Relaxed structures: MgSn3O4

Hydrostatic pressure was applied to MgSn3O4. The atoms and the lattice relaxed at each pressure.

MgSn3O4 (P4mm), at 2 GPa, relaxed in PBE+D3(BJ) (VASP):
{"group": "P4mm", "cell": {"a": 3.853, "c": 8.73}, "sites": [["Mg", "1a", 0, 0, 0.0685], ["O", "2c", 0, 0.5, 0.0185], ["O", "2c", 0, 0.5, 0.4985], ["Sn", "1a", 0, 0, 0.6347], ["Sn", "1b", 0.5, 0.5, 0.37], ["Sn", "1b", 0.5, 0.5, 0.8927]]}

MgSn3O4 (P4mm), at 4 GPa, relaxed in PBE+D3(BJ) (VASP):
{"group": "P4mm", "cell": {"a": 3.839, "c": 8.426}, "sites": [["Mg", "1a", 0, 0, 0.0733], ["O", "2c", 0, 0.5, 0.0217], ["O", "2c", 0, 0.5, 0.4962], ["Sn", "1a", 0, 0, 0.6365], ["Sn", "1b", 0.5, 0.5, 0.3632], ["Sn", "1b", 0.5, 0.5, 0.8912]]}

MgSn3O4 (P4mm), at 6 GPa, relaxed in PBE+D3(BJ) (VASP):
{"group": "P4mm", "cell": {"a": 3.825, "c": 8.206}, "sites": [["Mg", "1a", 0, 0, 0.0767], ["O", "2c", 0, 0.5, 0.0238], ["O", "2c", 0, 0.5, 0.4947], ["Sn", "1a", 0, 0, 0.6382], ["Sn", "1b", 0.5, 0.5, 0.3584], ["Sn", "1b", 0.5, 0.5, 0.8896]]}

MgSn3O4 (P4mm), at 8 GPa, relaxed in PBE+D3(BJ) (VASP):
{"group": "P4mm", "cell": {"a": 3.813, "c": 8.033}, "sites": [["Mg", "1a", 0, 0, 0.0795], ["O", "2c", 0, 0.5, 0.0254], ["O", "2c", 0, 0.5, 0.4937], ["Sn", "1a", 0, 0, 0.6396], ["Sn", "1b", 0.5, 0.5, 0.3546], ["Sn", "1b", 0.5, 0.5, 0.8881]]}
